Relaxed structures: La2Pd4GaAs3

In La2Pd4GaAs3, one Pd atom in 12 (site 3 of 3) was replaced by Ag, In or Au. All runs used one cell of 30 atoms, in which the atoms and the lattice relaxed.

La2Pd4GaAs3 (C222), relaxed in r2SCAN:
{"group": "C222", "cell": {"a": 6.15, "b": 6.17, "c": 10.286}, "sites": [["As", "2d", 0, 0, 0.5], ["As", "4k", 0.25, 0.25, 0.8657], ["Ga", "2c", 0, 0.5, 0.5], ["La", "4k", 0.25, 0.25, 0.2448], ["Pd", "2a", 0, 0, 0], ["Pd", "2b", 0, 0.5, 0], ["Pd", "4k", 0.25, 0.25, 0.6253]]}

La2Pd4GaAs3 (C222), relaxed in PBEsol:
{"group": "C222", "cell": {"a": 6.072, "b": 6.088, "c": 10.25}, "sites": [["As", "2d", 0, 0, 0.5], ["As", "4k", 0.25, 0.25, 0.8661], ["Ga", "2c", 0, 0.5, 0.5], ["La", "4k", 0.25, 0.25, 0.2454], ["Pd", "2a", 0, 0, 0], ["Pd", "2b", 0, 0.5, 0], ["Pd", "4k", 0.25, 0.25, 0.6275]]}

La2Pd4GaAs3 (C222), relaxed in r2SCAN+D3(BJ)-ATM:
{"group": "C222", "cell": {"a": 6.123, "b": 6.144, "c": 10.259}, "sites": [["As", "2d", 0, 0, 0.5], ["As", "4k", 0.25, 0.25, 0.8656], ["Ga", "2c", 0, 0.5, 0.5], ["La", "4k", 0.25, 0.25, 0.2451], ["Pd", "2a", 0, 0, 0], ["Pd", "2b", 0, 0.5, 0], ["Pd", "4k", 0.25, 0.25, 0.6256]]}

Ag substituting for Pd (site 3 of 3) in La2Pd4GaAs3 (C222), 1 in 12, relaxed in r2SCAN:
30
Lattice="4.341 4.3335 0 4.3631 -8.6892 0 0 0 -10.4307" pbc="T T T"
Pd 4.352 -4.318 -10.416
Pd 6.495 -2.182 -10.427
Pd 2.202 2.168 -10.427
Pd 4.344 4.303 -10.416
As 6.53 -4.352 -9.029
As 2.177 -0.005 -9.025
As 6.52 -0.01 -9.025
La 4.359 -6.519 -7.906
La 4.343 -2.175 -7.9
La 4.354 2.16 -7.9
Pd 6.53 -4.352 -6.558
Pd 2.185 -0.006 -6.546
Pd 6.511 -0.009 -6.546
As 4.352 -4.279 -5.261
As 4.344 4.264 -5.261
Ga 2.178 -2.174 -5.217
Ga 6.462 -2.182 -5.24
As 4.348 -0.007 -5.223
Ga 2.235 2.168 -5.24
Ag 4.359 -6.519 -3.855
Pd 4.338 -2.167 -3.863
Pd 4.359 2.152 -3.863
La 6.53 -4.352 -2.53
La 2.185 -0.01 -2.542
La 6.511 -0.005 -2.542
As 4.341 -2.165 -1.399
As 4.356 2.151 -1.399
As 4.359 -6.519 -1.322
Pd 2.178 -2.174 -0.006
Pd 4.348 -0.007 -0.003

Ag substituting for Pd (site 3 of 3) in La2Pd4GaAs3 (C222), 1 in 12, relaxed in PBEsol:
30
Lattice="4.2872 4.2844 0 4.3075 -8.5891 0 0 0 -10.3658" pbc="T T T"
Pd 4.296 -4.268 -10.355
Pd 6.415 -2.153 -10.359
Pd 2.173 2.14 -10.359
Pd 4.292 4.255 -10.355
As 6.448 -4.301 -8.981
As 2.15 -0.006 -8.975
As 6.438 -0.007 -8.975
La 4.304 -6.443 -7.854
La 4.29 -2.148 -7.841
La 4.298 2.134 -7.841
Pd 6.448 -4.301 -6.535
Pd 2.155 -0.005 -6.524
Pd 6.433 -0.009 -6.524
As 4.298 -4.243 -5.224
Ga 6.4 -2.156 -5.208
Ga 2.15 -2.149 -5.186
As 4.294 -0.007 -5.189
Ga 2.188 2.142 -5.208
As 4.29 4.229 -5.224
Ag 4.304 -6.443 -3.806
Pd 4.292 -2.146 -3.831
Pd 4.296 2.132 -3.831
La 6.448 -4.301 -2.516
La 2.159 -0.011 -2.532
La 6.429 -0.002 -2.532
As 4.288 -2.141 -1.388
As 4.3 2.128 -1.388
As 4.304 -6.443 -1.304
Pd 2.15 -2.149 -0.004
Pd 4.294 -0.007 -0.002

Ag substituting for Pd (site 3 of 3) in La2Pd4GaAs3 (C222), 1 in 12, relaxed in r2SCAN+D3(BJ)-ATM:
30
Lattice="4.318 4.3109 0 4.3423 -8.6461 0 0 0 -10.4159" pbc="T T T"
Pd 4.33 -4.298 -10.402
Pd 6.464 -2.172 -10.412
Pd 2.189 2.155 -10.412
Pd 4.322 4.282 -10.402
As 6.497 -4.331 -9.015
As 2.166 -0.006 -9.011
As 6.486 -0.011 -9.011
La 4.338 -6.487 -7.891
La 4.321 -2.164 -7.885
La 4.331 2.148 -7.885
Pd 6.497 -4.331 -6.553
Pd 2.173 -0.005 -6.543
Pd 6.479 -0.011 -6.543
As 4.331 -4.261 -5.252
As 4.321 4.245 -5.252
Ga 2.167 -2.164 -5.21
Ga 6.433 -2.172 -5.232
As 4.326 -0.008 -5.215
Ga 2.22 2.156 -5.232
Pd 4.318 -2.158 -3.853
Pd 4.335 2.142 -3.853
Ag 4.338 -6.487 -3.845
La 6.497 -4.331 -2.53
La 2.174 -0.01 -2.542
La 6.479 -0.006 -2.542
As 4.32 -2.156 -1.398
As 4.332 2.139 -1.398
As 4.338 -6.487 -1.323
Pd 2.167 -2.164 -0.007
Pd 4.326 -0.008 -0.002

In substituting for Pd (site 3 of 3) in La2Pd4GaAs3 (C222), 1 in 12, relaxed in r2SCAN:
30
Lattice="4.3569 4.3941 0 4.3622 -8.7934 0 0 0 -10.4155" pbc="T T T"
Pd 4.361 -4.334 -10.384
Pd 2.18 -2.199 -10.41
Pd 6.483 -2.215 -10.409
Pd 2.234 2.211 -10.409
Pd 4.357 4.331 -10.384
As 6.54 -4.398 -9.022
As 2.176 0.008 -9.007
As 6.541 -0.011 -9.007
La 4.361 -6.595 -7.9
La 4.345 -2.182 -7.933
La 4.373 2.179 -7.933
Pd 6.54 -4.398 -6.548
Pd 2.199 -0.03 -6.515
Pd 6.519 0.026 -6.515
As 4.362 -4.195 -5.28
Ga 6.393 -2.19 -5.309
Ga 2.324 2.187 -5.309
As 4.355 4.191 -5.28
Ga 2.18 -2.199 -5.212
As 4.359 -0.002 -5.202
In 4.361 -6.595 -3.902
Pd 4.326 -2.148 -3.828
Pd 4.391 2.145 -3.828
La 6.54 -4.398 -2.504
La 2.213 -0.02 -2.508
La 6.504 0.016 -2.508
As 4.337 -2.182 -1.382
As 4.381 2.179 -1.382
As 4.361 -6.595 -1.245
Pd 4.359 -0.002 -0.009

In substituting for Pd (site 3 of 3) in La2Pd4GaAs3 (C222), 1 in 12, relaxed in PBEsol:
30
Lattice="4.3085 4.3436 0 4.3161 -8.6948 0 0 0 -10.3367" pbc="T T T"
Pd 4.308 -4.286 -10.31
Pd 2.157 -2.174 -10.328
Pd 6.408 -2.178 -10.325
Pd 2.215 2.173 -10.325
Pd 4.314 4.281 -10.31
As 6.469 -4.35 -8.962
As 2.157 0.003 -8.946
As 6.465 -0.008 -8.946
La 4.298 -2.158 -7.855
La 4.324 2.152 -7.855
La 4.315 -6.522 -7.835
Pd 6.469 -4.35 -6.512
Pd 2.169 -0.024 -6.485
Pd 6.453 0.019 -6.485
Ga 6.346 -2.166 -5.267
Ga 2.276 2.161 -5.267
As 4.314 -4.169 -5.243
Ga 2.157 -2.174 -5.177
As 4.311 -0.003 -5.167
As 4.309 4.163 -5.243
In 4.315 -6.522 -3.829
Pd 4.287 -2.132 -3.801
Pd 4.335 2.127 -3.801
La 6.469 -4.35 -2.489
La 2.186 -0.02 -2.504
La 6.436 0.014 -2.504
As 4.287 -2.159 -1.373
As 4.335 2.154 -1.373
As 4.315 -6.522 -1.199
Pd 4.311 -0.003 -0.009

In substituting for Pd (site 3 of 3) in La2Pd4GaAs3 (C222), 1 in 12, relaxed in r2SCAN+D3(BJ)-ATM:
30
Lattice="4.3343 4.3729 0 4.3402 -8.7518 0 0 0 -10.3985" pbc="T T T"
Pd 4.336 -4.317 -10.369
Pd 2.169 -2.188 -10.39
Pd 6.453 -2.202 -10.391
Pd 2.219 2.198 -10.391
Pd 4.336 4.313 -10.369
As 6.506 -4.378 -9.007
As 2.165 0.007 -8.989
As 6.507 -0.011 -8.989
La 4.339 -6.564 -7.883
La 4.323 -2.173 -7.918
La 4.35 2.169 -7.918
Pd 6.506 -4.378 -6.543
Pd 2.186 -0.03 -6.508
Pd 6.487 0.026 -6.508
As 4.341 -4.176 -5.27
Ga 6.362 -2.18 -5.302
Ga 2.311 2.176 -5.302
As 4.332 4.172 -5.27
Ga 2.169 -2.188 -5.2
As 4.336 -0.002 -5.195
In 4.339 -6.564 -3.895
Pd 4.308 -2.139 -3.818
Pd 4.365 2.135 -3.818
La 6.506 -4.378 -2.502
La 2.2 -0.02 -2.506
La 6.473 0.016 -2.506
As 4.315 -2.173 -1.38
As 4.358 2.169 -1.38
As 4.339 -6.564 -1.251
Pd 4.336 -0.002 -0.008

Au substituting for Pd (site 3 of 3) in La2Pd4GaAs3 (C222), 1 in 12, relaxed in r2SCAN:
30
Lattice="4.3322 4.3333 0 4.3552 -8.6895 0 0 0 -10.4439" pbc="T T T"
Pd 4.339 -4.313 -10.429
Pd 6.482 -2.176 -10.436
Pd 2.198 2.161 -10.436
Pd 4.341 4.298 -10.429
As 6.517 -4.352 -9.04
As 2.174 -0.009 -9.036
As 6.506 -0.006 -9.036
La 4.351 -6.519 -7.911
La 4.338 -2.167 -7.912
La 4.342 2.152 -7.912
Pd 6.517 -4.352 -6.562
Pd 2.178 -0.005 -6.557
Pd 6.502 -0.01 -6.557
As 4.346 -4.291 -5.269
As 4.333 4.275 -5.269
Ga 2.174 -2.174 -5.23
Ga 6.476 -2.18 -5.249
As 4.34 -0.008 -5.221
Ga 2.203 2.165 -5.249
Pd 4.335 -2.175 -3.881
Pd 4.345 2.16 -3.881
Au 4.351 -6.519 -3.826
La 6.517 -4.352 -2.535
La 2.177 -0.006 -2.548
La 6.503 -0.009 -2.548
As 4.336 -2.17 -1.413
As 4.344 2.154 -1.413
As 4.351 -6.519 -1.295
Pd 2.174 -2.174 -0.01
Pd 4.34 -0.008 -0.013

Au substituting for Pd (site 3 of 3) in La2Pd4GaAs3 (C222), 1 in 12, relaxed in PBEsol:
30
Lattice="4.2832 4.2857 0 4.3041 -8.5923 0 0 0 -10.3735" pbc="T T T"
Pd 4.289 -4.265 -10.36
Pd 6.408 -2.15 -10.364
Pd 2.173 2.136 -10.364
Pd 4.292 4.251 -10.36
As 6.442 -4.303 -8.987
As 2.149 -0.009 -8.982
As 6.431 -0.005 -8.982
La 4.301 -6.446 -7.852
La 4.288 -2.142 -7.85
La 4.292 2.128 -7.85
Pd 6.442 -4.303 -6.536
Pd 2.153 -0.006 -6.53
Pd 6.428 -0.008 -6.53
As 4.296 -4.244 -5.232
Ga 6.407 -2.154 -5.215
Ga 2.149 -2.15 -5.193
As 4.29 -0.007 -5.185
Ga 2.173 2.14 -5.215
As 4.285 4.23 -5.232
Au 4.301 -6.446 -3.789
Pd 4.288 -2.151 -3.841
Pd 4.292 2.137 -3.841
La 6.442 -4.303 -2.522
La 2.153 -0.007 -2.535
La 6.428 -0.007 -2.535
As 4.286 -2.145 -1.396
As 4.295 2.131 -1.396
As 4.301 -6.446 -1.28
Pd 2.149 -2.15 -0.008
Pd 4.29 -0.007 -0.01

Au substituting for Pd (site 3 of 3) in La2Pd4GaAs3 (C222), 1 in 12, relaxed in r2SCAN+D3(BJ)-ATM:
30
Lattice="4.3101 4.3112 0 4.3346 -8.6469 0 0 0 -10.4292" pbc="T T T"
Pd 4.318 -4.294 -10.415
Pd 6.451 -2.166 -10.421
Pd 2.185 2.149 -10.421
Pd 4.318 4.277 -10.415
As 6.486 -4.332 -9.026
As 2.163 -0.009 -9.022
As 6.474 -0.007 -9.022
La 4.33 -6.487 -7.897
La 4.317 -2.157 -7.898
La 4.32 2.141 -7.898
Pd 6.486 -4.332 -6.558
Pd 2.167 -0.006 -6.554
Pd 6.47 -0.011 -6.554
As 4.325 -4.27 -5.261
As 4.311 4.254 -5.261
Ga 2.163 -2.164 -5.222
Ga 6.444 -2.169 -5.242
As 4.318 -0.008 -5.213
Ga 2.192 2.153 -5.242
Pd 4.314 -2.165 -3.87
Pd 4.322 2.149 -3.87
Au 4.33 -6.487 -3.819
La 6.486 -4.332 -2.533
La 2.166 -0.007 -2.546
La 6.47 -0.009 -2.546
As 4.315 -2.16 -1.411
As 4.322 2.144 -1.411
As 4.33 -6.487 -1.298
Pd 2.163 -2.164 -0.009
Pd 4.318 -0.008 -0.012
